Relaxed structures: Pt2Sn5

Films of Pt2Sn5 with (10-11) faces were cut to different thicknesses. Each has the bulk's composition, and bare surfaces. The in-plane lattice was held at the bulk's, and all atoms relaxed.

The (10-11) surface of Pt2Sn5 (R-3m), 3.9 Å film, relaxed in r2SCAN:
7
Lattice="4.5744 0 0 -2.2872 9.2793 0 0 0 16.0756" pbc="T T F"
Sn 2.287 7.076 6.747
Sn 0 3.348 7.183
Pt 0 5.972 7.886
Sn 0 8.71 8.038
Pt 2.287 2.168 8.19
Sn 2.287 4.793 8.893
Sn 0 1.064 9.329

The (10-11) surface of Pt2Sn5 (R-3m), 3.9 Å film, relaxed in PBEsol:
7
Lattice="4.5567 0 0 -2.2783 9.2197 0 0 0 16.0756" pbc="T T F"
Sn 2.278 7.042 6.757
Sn 0 3.323 7.19
Pt 0 5.934 7.882
Sn 0 8.654 8.038
Pt 2.278 2.154 8.194
Sn 2.278 4.765 8.885
Sn 0 1.046 9.319

The (10-11) surface of Pt2Sn5 (R-3m), 7.8 Å film, relaxed in r2SCAN:
14
Lattice="4.5744 0 0 -2.2872 9.2793 0 0 0 19.9836" pbc="T T F"
Sn 2.287 7.012 6.583
Sn 0 3.14 7.276
Sn 0 8.698 7.781
Pt 0 5.85 7.896
Pt 2.287 2.072 8.529
Sn 2.287 4.809 8.823
Sn 0 0.745 9.525
Sn 0 6.826 10.458
Sn 2.287 2.762 11.16
Pt 2.287 5.499 11.455
Pt 0 1.721 12.087
Sn 2.287 8.152 12.202
Sn 0 4.43 12.707
Sn 2.287 0.559 13.401

The (10-11) surface of Pt2Sn5 (R-3m), 7.8 Å film, relaxed in PBEsol:
14
Lattice="4.5567 0 0 -2.2783 9.2197 0 0 0 19.9836" pbc="T T F"
Sn 2.278 6.952 6.598
Sn 0 3.114 7.32
Sn 0 8.662 7.737
Pt 0 5.823 7.881
Pt 2.278 2.051 8.53
Sn 2.278 4.79 8.84
Sn 0 0.695 9.546
Sn 0 6.827 10.438
Sn 2.278 2.733 11.143
Pt 2.278 5.471 11.454
Pt 0 1.699 12.103
Sn 2.278 8.08 12.247
Sn 0 4.409 12.663
Sn 2.278 0.57 13.386

The (10-11) surface of Pt2Sn5 (R-3m), 11.7 Å film, relaxed in r2SCAN:
21
Lattice="4.5744 0 0 -2.2872 9.2793 0 0 0 23.8916" pbc="T T F"
Sn 2.287 6.908 6.594
Sn 0 3.105 7.204
Sn 0 8.695 7.677
Pt 0 5.821 7.861
Pt 2.287 2.028 8.552
Sn 2.287 4.729 8.849
Sn 0 0.808 9.537
Sn 0 6.75 10.386
Sn 2.287 2.58 11.213
Pt 2.287 5.357 11.518
Sn 2.287 8.14 11.946
Pt 0 1.645 12.374
Sn 0 4.421 12.678
Sn 2.287 0.251 13.506
Sn 2.287 6.194 14.354
Sn 0 2.272 15.042
Pt 0 4.974 15.339
Pt 2.287 1.18 16.03
Sn 0 7.586 16.215
Sn 2.287 3.896 16.688
Sn 0 0.093 17.298

The (10-11) surface of Pt2Sn5 (R-3m), 11.7 Å film, relaxed in PBEsol:
21
Lattice="4.5567 0 0 -2.2783 9.2197 0 0 0 23.8916" pbc="T T F"
Sn 2.278 6.87 6.623
Sn 0 3.087 7.243
Sn 0 8.654 7.687
Pt 0 5.792 7.852
Pt 2.278 2.026 8.554
Sn 2.278 4.716 8.875
Sn 0 0.785 9.544
Sn 0 6.73 10.377
Sn 2.278 2.562 11.216
Pt 2.278 5.341 11.524
Sn 2.278 8.088 11.946
Pt 0 1.615 12.368
Sn 0 4.394 12.676
Sn 2.278 0.227 13.514
Sn 2.278 6.171 14.347
Sn 0 2.24 15.017
Pt 0 4.931 15.338
Pt 2.278 1.165 16.039
Sn 0 7.522 16.204
Sn 2.278 3.87 16.649
Sn 0 0.086 17.269
